Relaxed structures: SiGe7

In SiGe7, one Ge atom in 28 (site 4 of 5) was replaced by C, Al or Ga. All runs used one cell of 32 atoms, in which the atoms and the lattice relaxed.

SiGe7 (Amm2), relaxed in r2SCAN (VASP):
{"group": "Amm2", "cell": {"a": 3.984, "b": 9.782, "c": 9.746}, "sites": [["Ge", "2a", 0, 0, 0.1781], ["Ge", "2b", 0.5, 0, 0.3214], ["Ge", "2b", 0.5, 0, 0.6831], ["Ge", "4d", 0, 0.1771, 0.9969], ["Ge", "4e", 0.5, 0.1788, 0.5008], ["Si", "2a", 0, 0, 0.822]]}

SiGe7 (Amm2), relaxed in PBEsol (GPAW):
{"group": "Amm2", "cell": {"a": 3.992, "b": 9.814, "c": 9.757}, "sites": [["Ge", "2a", 0, 0, 0.1778], ["Ge", "2b", 0.5, 0, 0.3215], ["Ge", "2b", 0.5, 0, 0.6829], ["Ge", "4d", 0, 0.1771, 0.9969], ["Ge", "4e", 0.5, 0.1789, 0.5009], ["Si", "2a", 0, 0, 0.8222]]}

C substituting for Ge (site 4 of 5) in SiGe7 (Amm2), 1 in 28, relaxed in r2SCAN (VASP):
32
Lattice="-6.8459 -6.8612 0 6.7665 -6.7819 0 -0.0397 -6.8215 7.8725" pbc="T T T"
Ge 1.074 -12.273 0.029
Ge -5.714 -7.982 0.004
Si 5.451 -7.984 0.022
Ge -1.223 -5.724 0.018
Si -1.129 -8.139 0.059
Ge 1.238 -5.697 0.055
Ge 1.342 -8.202 0.289
Ge -2.305 -11.457 1.968
Ge 2.083 -11.134 1.968
Ge -4.679 -8.97 1.968
Ge -2.213 -9.015 1.968
C 2.215 -9.042 1.968
Ge 4.333 -8.955 1.968
Ge -2.228 -4.659 1.968
Ge 2.115 -4.556 1.968
Ge 1.342 -8.202 3.647
Si -1.395 -14.845 3.914
Ge 1.053 -14.763 3.932
Ge -1.369 -12.44 3.948
Ge 1.074 -12.273 3.907
Si -1.129 -8.139 3.877
Ge -1.223 -5.724 3.919
Ge 1.238 -5.697 3.882
Ge 4.543 -11.444 5.846
Ge -2.191 -15.838 5.933
Ge 2.118 -15.793 5.925
Ge -4.713 -11.486 5.877
Ge 2.093 -11.446 5.932
Ge -2.152 -9.016 5.876
Ge 2.158 -8.971 5.884
Ge -2.263 -11.483 5.963
Ge 5.437 -12.4 7.86

C substituting for Ge (site 4 of 5) in SiGe7 (Amm2), 1 in 28, relaxed in PBEsol (GPAW):
32
Lattice="-6.8662 -6.8827 0 6.7735 -6.7901 0 -0.0464 -6.8364 7.8815" pbc="T T T"
Ge 1.067 -12.303 0.033
Si 5.436 -7.984 0.027
Ge -1.212 -5.738 0.02
Ge 1.112 -1.122 0.002
Si -1.127 -8.156 0.06
Ge 1.25 -5.734 0.056
Ge 1.339 -8.237 0.298
Ge -2.313 -11.471 1.97
Ge 2.086 -11.156 1.97
C 2.208 -9.07 1.97
Ge -4.71 -8.997 1.97
Ge -2.238 -9.023 1.97
Ge 4.312 -8.964 1.97
Ge -2.222 -4.664 1.97
Ge 2.121 -4.57 1.97
Ge 1.339 -8.237 3.643
Si -1.43 -14.867 3.914
Ge 1.019 -14.794 3.939
Ge 1.067 -12.303 3.908
Si -1.127 -8.156 3.88
Ge -1.212 -5.738 3.921
Ge 1.25 -5.734 3.885
Ge -1.381 -12.457 3.958
Ge 4.547 -11.45 5.841
Ge -2.22 -15.86 5.944
Ge 2.097 -15.832 5.929
Ge -4.73 -11.525 5.882
Ge 2.09 -11.479 5.94
Ge -2.174 -9.024 5.878
Ge 2.144 -8.995 5.893
Ge -2.273 -11.496 5.981
Ge 5.439 -12.411 7.864

Al substituting for Ge (site 4 of 5) in SiGe7 (Amm2), 1 in 28, relaxed in r2SCAN (VASP):
32
Lattice="-6.8836 -6.8704 0 6.9124 -6.8991 0 0.0144 -6.8848 8.0091" pbc="T T T"
Ge -5.625 -5.673 0.012
Ge -1.246 -5.661 0.007
Ge 5.688 -5.706 0
Si -1.202 -1.246 0.011
Ge -2.169 -11.557 2.002
Ge 2.218 -11.551 2.002
Ge -4.651 -9.093 2.002
Ge -2.159 -9.052 2.002
Al 2.226 -9.061 2.002
Ge 4.723 -9.038 2.002
Ge 2.227 -4.702 2.002
Ge -2.216 -4.636 2.002
Si -1.173 -15.015 3.993
Ge 1.253 -15.049 4.007
Ge -1.196 -12.576 4.005
Ge 1.288 -12.572 3.993
Si -1.226 -8.098 4.024
Ge 1.195 -8.134 4.008
Ge -1.246 -5.661 3.997
Ge 1.234 -5.66 4.022
Ge 2.239 -15.967 6.023
Ge -2.165 -15.934 5.995
Ge 2.238 -11.562 6
Ge 4.719 -11.561 6.017
Ge -4.66 -11.548 6.014
Ge -2.179 -11.547 5.997
Ge 2.225 -9.082 5.99
Ge -2.179 -9.049 6.018
Si -1.212 -14.983 7.99
Ge 1.209 -15.019 8.005
Ge 1.249 -12.544 7.992
Ge 1.239 -8.164 8.006

Al substituting for Ge (site 4 of 5) in SiGe7 (Amm2), 1 in 28, relaxed in PBEsol (GPAW):
32
Lattice="-6.8959 -6.8801 0 6.9263 -6.9105 0 0.0152 -6.8953 8.0286" pbc="T T T"
Ge -5.633 -5.682 0.012
Ge -1.25 -5.669 0.008
Ge 5.701 -5.715 0
Si -1.201 -1.248 0.009
Ge -2.173 -11.576 2.007
Ge 2.223 -11.564 2.007
Ge -4.656 -9.11 2.007
Ge -2.162 -9.069 2.007
Al 2.233 -9.068 2.007
Ge 4.734 -9.052 2.007
Ge 2.231 -4.713 2.007
Ge -2.221 -4.641 2.007
Ge 1.261 -15.073 4.017
Si -1.17 -15.038 4.005
Ge -1.195 -12.596 4.015
Ge 1.293 -12.593 4.003
Si -1.231 -8.11 4.034
Ge 1.195 -8.146 4.019
Ge -1.25 -5.669 4.006
Ge 1.234 -5.668 4.032
Ge -2.169 -15.959 6.009
Ge 2.247 -15.991 6.039
Ge -4.667 -11.563 6.028
Ge -2.183 -11.565 6.011
Ge 2.244 -11.578 6.015
Ge 4.728 -11.58 6.032
Ge -2.184 -9.064 6.034
Ge 2.232 -9.096 6.004
Si -1.215 -15.005 8.009
Ge 1.21 -15.041 8.024
Ge 1.25 -12.563 8.011
Ge 1.245 -8.178 8.026

Ga substituting for Ge (site 4 of 5) in SiGe7 (Amm2), 1 in 28, relaxed in r2SCAN (VASP):
32
Lattice="-6.877 -6.866 0 6.9072 -6.8961 0 0.0151 -6.8811 8.0035" pbc="T T T"
Ge 1.209 -8.138 0.011
Ge -5.626 -5.659 0.014
Ge -1.241 -5.665 0.006
Ge 5.677 -5.701 0
Si -1.209 -1.243 0.013
Ge -2.171 -11.55 2.001
Ge 2.222 -11.529 2.001
Ge -4.648 -9.082 2.001
Ga 2.224 -9.054 2.001
Ge -2.157 -9.049 2.001
Ge 4.704 -9.042 2.001
Ge 2.224 -4.695 2.001
Ge -2.209 -4.64 2.001
Si -1.179 -15.005 3.989
Ge 1.249 -15.033 4.005
Ge -1.2 -12.567 4.002
Ge 1.281 -12.555 3.988
Si -1.216 -8.1 4.017
Ge 1.209 -8.138 3.991
Ge -1.241 -5.665 3.995
Ge 1.238 -5.66 4.015
Ge 2.241 -15.957 6.019
Ge -2.158 -15.927 5.993
Ge 2.236 -11.556 5.997
Ge 4.714 -11.558 6.009
Ge -4.656 -11.541 6.009
Ge -2.178 -11.543 5.996
Ge 2.226 -9.076 5.987
Ge -2.173 -9.046 6.012
Si -1.201 -14.981 7.989
Ge 1.253 -12.541 7.99
Ge 1.234 -8.152 8

Ga substituting for Ge (site 4 of 5) in SiGe7 (Amm2), 1 in 28, relaxed in PBEsol (GPAW):
32
Lattice="-6.8883 -6.8751 0 6.9226 -6.9093 0 0.0172 -6.8922 8.0236" pbc="T T T"
Ge 1.21 -8.15 0.008
Ge -5.634 -5.668 0.014
Ge -1.243 -5.673 0.007
Ge 5.692 -5.712 0
Si -1.208 -1.245 0.011
Ge -2.173 -11.569 2.006
Ge 2.231 -11.547 2.006
Ge -4.652 -9.097 2.006
Ge -2.159 -9.065 2.006
Ga 2.231 -9.065 2.006
Ge 4.717 -9.058 2.006
Ge 2.229 -4.705 2.006
Ge -2.212 -4.646 2.006
Ge 1.259 -15.059 4.015
Si -1.173 -15.029 4
Ge -1.196 -12.587 4.012
Ge 1.289 -12.577 3.998
Si -1.219 -8.112 4.027
Ge 1.21 -8.15 4.004
Ge -1.243 -5.673 4.005
Ge 1.239 -5.669 4.027
Ge -2.159 -15.953 6.008
Ge 2.251 -15.983 6.034
Ge -4.661 -11.557 6.023
Ge -2.179 -11.561 6.01
Ge 2.244 -11.574 6.012
Ge 4.727 -11.578 6.026
Ge -2.176 -9.061 6.028
Ge 2.234 -9.091 6.001
Si -1.202 -15.004 8.008
Ge 1.256 -12.562 8.009
Ge 1.241 -8.167 8.021
